Relaxed structures: HfIrRhSn

In HfIrRhSn, one Hf atom in 8 was replaced by Zr or Ta. All runs used one cell of 32 atoms, in which the atoms and the lattice relaxed.

HfIrRhSn (I-4m2), relaxed in HSEsol:
{"group": "I-4m2", "cell": {"a": 4.187, "c": 7.441}, "sites": [["Hf", "2a", 0, 0, 0], ["Ir", "2c", 0, 0.5, 0.25], ["Rh", "2d", 0, 0.5, 0.75], ["Sn", "2b", 0, 0, 0.5]]}

Zr substituting for Hf in HfIrRhSn (I-4m2), 1 in 8, relaxed in r2SCAN:
{"group": "I-4m2", "cell": {"a": 8.461, "c": 15.036}, "sites": [["Hf", "2b", 0, 0, 0.5], ["Hf", "4f", 0, 0.5, 0.5001], ["Hf", "8h", 0.25, 0.25, 0.25], ["Ir", "8i", 0, 0.2499, 0.6249], ["Ir", "8i", 0, 0.251, 0.1257], ["Rh", "8i", 0, 0.2497, 0.3751], ["Rh", "8i", 0, 0.2508, 0.8742], ["Sn", "2c", 0, 0.5, 0.25], ["Sn", "2d", 0, 0.5, 0.75], ["Sn", "4e", 0, 0, 0.2498], ["Sn", "8g", 0.2498, 0.2498, 0.5], ["Zr", "2a", 0, 0, 0]]}

Zr substituting for Hf in HfIrRhSn (I-4m2), 1 in 8, relaxed in PBEsol:
{"group": "I-4m2", "cell": {"a": 8.401, "c": 15.016}, "sites": [["Hf", "2b", 0, 0, 0.5], ["Hf", "4f", 0, 0.5, 0.5001], ["Hf", "8h", 0.25, 0.25, 0.25], ["Ir", "8i", 0, 0.2498, 0.6249], ["Ir", "8i", 0, 0.2509, 0.1257], ["Rh", "8i", 0, 0.2497, 0.3751], ["Rh", "8i", 0, 0.2506, 0.8743], ["Sn", "2c", 0, 0.5, 0.25], ["Sn", "2d", 0, 0.5, 0.75], ["Sn", "4e", 0, 0, 0.2499], ["Sn", "8g", 0.25, 0.25, 0.5], ["Zr", "2a", 0, 0, 0]]}

Zr substituting for Hf in HfIrRhSn (I-4m2), 1 in 8, relaxed in HSE06:
{"group": "I-4m2", "cell": {"a": 8.447, "c": 14.972}, "sites": [["Hf", "2b", 0, 0, 0.5], ["Hf", "4f", 0, 0.5, 0.5001], ["Hf", "8h", 0.2499, 0.2501, 0.25], ["Ir", "8i", 0, 0.2499, 0.625], ["Ir", "8i", 0, 0.2507, 0.1255], ["Rh", "8i", 0, 0.2498, 0.375], ["Rh", "8i", 0, 0.2505, 0.8744], ["Sn", "2c", 0, 0.5, 0.25], ["Sn", "2d", 0, 0.5, 0.75], ["Sn", "4e", 0, 0, 0.2499], ["Sn", "8g", 0.2499, 0.2499, 0.5], ["Zr", "2a", 0, 0, 0]]}

Zr substituting for Hf in HfIrRhSn (I-4m2), 1 in 8, relaxed in HSEsol:
{"group": "I-4m2", "cell": {"a": 8.377, "c": 14.886}, "sites": [["Hf", "2b", 0, 0, 0.5], ["Hf", "4f", 0, 0.5, 0.5001], ["Hf", "8h", 0.25, 0.25, 0.25], ["Ir", "8i", 0, 0.2499, 0.625], ["Ir", "8i", 0, 0.2507, 0.1255], ["Rh", "8i", 0, 0.2498, 0.375], ["Rh", "8i", 0, 0.2505, 0.8744], ["Sn", "2c", 0, 0.5, 0.25], ["Sn", "2d", 0, 0.5, 0.75], ["Sn", "4e", 0, 0, 0.2499], ["Sn", "8g", 0.2499, 0.2499, 0.5], ["Zr", "2a", 0, 0, 0]]}

Ta substituting for Hf in HfIrRhSn (I-4m2), 1 in 8, relaxed in r2SCAN:
{"group": "I-4m2", "cell": {"a": 8.438, "c": 15.029}, "sites": [["Hf", "2b", 0, 0, 0.5], ["Hf", "4f", 0, 0.5, 0.5004], ["Hf", "8h", 0.2497, 0.2503, 0.25], ["Ir", "8i", 0, 0.2448, 0.1236], ["Ir", "8i", 0, 0.2501, 0.6243], ["Rh", "8i", 0, 0.246, 0.874], ["Rh", "8i", 0, 0.2513, 0.3752], ["Sn", "2c", 0, 0.5, 0.25], ["Sn", "2d", 0, 0.5, 0.75], ["Sn", "4e", 0, 0, 0.2524], ["Sn", "8g", 0.2482, 0.2482, 0], ["Ta", "2a", 0, 0, 0]]}

Ta substituting for Hf in HfIrRhSn (I-4m2), 1 in 8, relaxed in PBEsol:
{"group": "I-4m2", "cell": {"a": 8.376, "c": 15.026}, "sites": [["Hf", "2b", 0, 0, 0.5], ["Hf", "4f", 0, 0.5, 0.5002], ["Hf", "8h", 0.2497, 0.2503, 0.25], ["Ir", "8i", 0, 0.245, 0.1241], ["Ir", "8i", 0, 0.2501, 0.6243], ["Rh", "8i", 0, 0.2462, 0.874], ["Rh", "8i", 0, 0.2511, 0.3753], ["Sn", "2c", 0, 0.5, 0.25], ["Sn", "2d", 0, 0.5, 0.75], ["Sn", "4e", 0, 0, 0.2525], ["Sn", "8g", 0.2479, 0.2479, 0], ["Ta", "2a", 0, 0, 0]]}

Ta substituting for Hf in HfIrRhSn (I-4m2), 1 in 8, relaxed in HSE06:
{"group": "I-4m2", "cell": {"a": 8.422, "c": 14.98}, "sites": [["Hf", "2b", 0, 0, 0.5], ["Hf", "4f", 0, 0.5, 0.5004], ["Hf", "8h", 0.2497, 0.2503, 0.25], ["Ir", "8i", 0, 0.2451, 0.1243], ["Ir", "8i", 0, 0.2498, 0.6245], ["Rh", "8i", 0, 0.2462, 0.8735], ["Rh", "8i", 0, 0.2509, 0.3755], ["Sn", "2c", 0, 0.5, 0.25], ["Sn", "2d", 0, 0.5, 0.75], ["Sn", "4e", 0, 0, 0.2523], ["Sn", "8g", 0.2475, 0.2475, 0], ["Ta", "2a", 0, 0, 0]]}

Ta substituting for Hf in HfIrRhSn (I-4m2), 1 in 8, relaxed in HSEsol:
{"group": "I-4m2", "cell": {"a": 8.348, "c": 14.905}, "sites": [["Hf", "2b", 0, 0, 0.5], ["Hf", "4f", 0, 0.5, 0.5003], ["Hf", "8h", 0.2497, 0.2503, 0.25], ["Ir", "8i", 0, 0.2453, 0.1246], ["Ir", "8i", 0, 0.2498, 0.6244], ["Rh", "8i", 0, 0.2464, 0.8734], ["Rh", "8i", 0, 0.2508, 0.3755], ["Sn", "2c", 0, 0.5, 0.25], ["Sn", "2d", 0, 0.5, 0.75], ["Sn", "4e", 0, 0, 0.2524], ["Sn", "8g", 0.2474, 0.2474, 0], ["Ta", "2a", 0, 0, 0]]}
